Relaxed structures: CuPtSn8

In CuPtSn8, every Pt atom was replaced by Co, Pd or Au. Each began in the structure of CuPtSn8, and the atoms and the lattice relaxed within its symmetry.

CuPtSn8 (C222), relaxed in optPBE-vdW (VASP):
{"group": "C222", "cell": {"a": 6.517, "b": 11.883, "c": 6.531}, "sites": [["Cu", "2d", 0, 0, 0.5], ["Pt", "2b", 0, 0.5, 0], ["Sn", "8l", 0.1703, 0.1261, 0.1741], ["Sn", "8l", 0.1722, 0.3739, 0.6709]]}

CuPtSn8 (C222), relaxed in LDA (VASP):
{"group": "C222", "cell": {"a": 6.327, "b": 11.427, "c": 6.346}, "sites": [["Cu", "2d", 0, 0, 0.5], ["Pt", "2b", 0, 0.5, 0], ["Sn", "8l", 0.1667, 0.1263, 0.1736], ["Sn", "8l", 0.1707, 0.3737, 0.6685]]}

CuPtSn8 (C222), relaxed in HISS (our DFT code):
{"group": "C222", "cell": {"a": 6.421, "b": 11.423, "c": 6.415}, "sites": [["Cu", "2d", 0, 0, 0.5], ["Pt", "2b", 0, 0.5, 0], ["Sn", "8l", 0.1671, 0.1254, 0.1694], ["Sn", "8l", 0.1676, 0.3744, 0.6678]]}

CoCuSn8 (C222), relaxed in r2SCAN (our DFT code):
{"group": "C222", "cell": {"a": 6.289, "b": 11.66, "c": 6.285}, "sites": [["Co", "2b", 0, 0.5, 0], ["Cu", "2d", 0, 0, 0.5], ["Sn", "8l", 0.1752, 0.3737, 0.6867], ["Sn", "8l", 0.1882, 0.1242, 0.1758]]}

CoCuSn8 (C222), relaxed in optPBE-vdW (VASP):
{"group": "C222", "cell": {"a": 6.448, "b": 11.714, "c": 6.42}, "sites": [["Co", "2b", 0, 0.5, 0], ["Cu", "2d", 0, 0, 0.5], ["Sn", "8l", 0.1661, 0.3746, 0.6837], ["Sn", "8l", 0.1828, 0.1221, 0.1697]]}

CoCuSn8 (C222), relaxed in LDA (VASP):
{"group": "C222", "cell": {"a": 6.24, "b": 11.328, "c": 6.221}, "sites": [["Co", "2b", 0, 0.5, 0], ["Cu", "2d", 0, 0, 0.5], ["Sn", "8l", 0.1662, 0.3741, 0.6828], ["Sn", "8l", 0.1808, 0.1228, 0.1702]]}

CoCuSn8 (C222), relaxed in HISS (our DFT code):
{"group": "C222", "cell": {"a": 6.306, "b": 11.348, "c": 6.269}, "sites": [["Co", "2b", 0, 0.5, 0], ["Cu", "2d", 0, 0, 0.5], ["Sn", "8l", 0.1642, 0.3736, 0.6828], ["Sn", "8l", 0.1833, 0.1228, 0.167]]}

CuPdSn8 (C222), relaxed in optPBE-vdW (VASP):
{"group": "C222", "cell": {"a": 6.518, "b": 11.884, "c": 6.531}, "sites": [["Cu", "2d", 0, 0, 0.5], ["Pd", "2b", 0, 0.5, 0], ["Sn", "8l", 0.1711, 0.126, 0.1766], ["Sn", "8l", 0.1731, 0.3734, 0.6729]]}

CuPdSn8 (C222), relaxed in LDA (VASP):
{"group": "C222", "cell": {"a": 6.313, "b": 11.489, "c": 6.321}, "sites": [["Cu", "2d", 0, 0, 0.5], ["Pd", "2b", 0, 0.5, 0], ["Sn", "8l", 0.1697, 0.1265, 0.1759], ["Sn", "8l", 0.1724, 0.373, 0.6718]]}

CuPdSn8 (C222), relaxed in HISS (our DFT code):
{"group": "C222", "cell": {"a": 6.399, "b": 11.532, "c": 6.413}, "sites": [["Cu", "2d", 0, 0, 0.5], ["Pd", "2b", 0, 0.5, 0], ["Sn", "8l", 0.1699, 0.126, 0.1737], ["Sn", "8l", 0.1704, 0.3731, 0.6715]]}

CuAuSn8 (C222), relaxed in optPBE-vdW (VASP):
{"group": "C222", "cell": {"a": 6.586, "b": 11.947, "c": 6.624}, "sites": [["Au", "2b", 0, 0.5, 0], ["Cu", "2d", 0, 0, 0.5], ["Sn", "8l", 0.1598, 0.1286, 0.1774], ["Sn", "8l", 0.1744, 0.3736, 0.6615]]}

CuAuSn8 (C222), relaxed in LDA (VASP):
{"group": "C222", "cell": {"a": 6.376, "b": 11.582, "c": 6.388}, "sites": [["Au", "2b", 0, 0.5, 0], ["Cu", "2d", 0, 0, 0.5], ["Sn", "8l", 0.1595, 0.1291, 0.1779], ["Sn", "8l", 0.1742, 0.3729, 0.6619]]}

CuAuSn8 (C222), relaxed in HSE06 (our DFT code):
{"group": "C222", "cell": {"a": 6.509, "b": 11.643, "c": 6.505}, "sites": [["Au", "2b", 0, 0.5, 0], ["Cu", "2d", 0, 0, 0.5], ["Sn", "8l", 0.1585, 0.1287, 0.1756], ["Sn", "8l", 0.1717, 0.3733, 0.6611]]}

CuAuSn8 (C222), relaxed in HISS (our DFT code):
{"group": "C222", "cell": {"a": 6.49, "b": 11.586, "c": 6.474}, "sites": [["Au", "2b", 0, 0.5, 0], ["Cu", "2d", 0, 0, 0.5], ["Sn", "8l", 0.1589, 0.1286, 0.1742], ["Sn", "8l", 0.1716, 0.3733, 0.6598]]}

CoCuSn8 (C222), held on the lattice of CuPtSn8, relaxed in r2SCAN (our DFT code):
{"group": "C222", "cell": {"a": 6.385, "b": 11.719, "c": 6.41}, "sites": [["Co", "2b", 0, 0.5, 0], ["Cu", "2d", 0, 0, 0.5], ["Sn", "8l", 0.1746, 0.3751, 0.6873], ["Sn", "8l", 0.1894, 0.1228, 0.174]]}

CoCuSn8 (C222), held on the lattice of CuPtSn8, relaxed in PBEsol (our DFT code):
{"group": "C222", "cell": {"a": 6.377, "b": 11.483, "c": 6.395}, "sites": [["Co", "2b", 0, 0.5, 0], ["Cu", "2d", 0, 0, 0.5], ["Sn", "8l", 0.1652, 0.3754, 0.6832], ["Sn", "8l", 0.1814, 0.1214, 0.1686]]}

CoCuSn8 (C222), held on the lattice of CuPtSn8, relaxed in optPBE-vdW (VASP):
{"group": "C222", "cell": {"a": 6.517, "b": 11.881, "c": 6.531}, "sites": [["Co", "2b", 0, 0.5, 0], ["Cu", "2d", 0, 0, 0.5], ["Sn", "8l", 0.1669, 0.3761, 0.6847], ["Sn", "8l", 0.1849, 0.1208, 0.1687]]}

CoCuSn8 (C222), held on the lattice of CuPtSn8, relaxed in LDA (VASP):
{"group": "C222", "cell": {"a": 6.326, "b": 11.428, "c": 6.346}, "sites": [["Co", "2b", 0, 0.5, 0], ["Cu", "2d", 0, 0, 0.5], ["Sn", "8l", 0.1661, 0.3754, 0.6835], ["Sn", "8l", 0.1822, 0.1215, 0.1689]]}

CoCuSn8 (C222), held on the lattice of CuPtSn8, relaxed in HISS (our DFT code):
{"group": "C222", "cell": {"a": 6.418, "b": 11.43, "c": 6.415}, "sites": [["Co", "2b", 0, 0.5, 0], ["Cu", "2d", 0, 0, 0.5], ["Sn", "8l", 0.1633, 0.3752, 0.6841], ["Sn", "8l", 0.1851, 0.1213, 0.165]]}
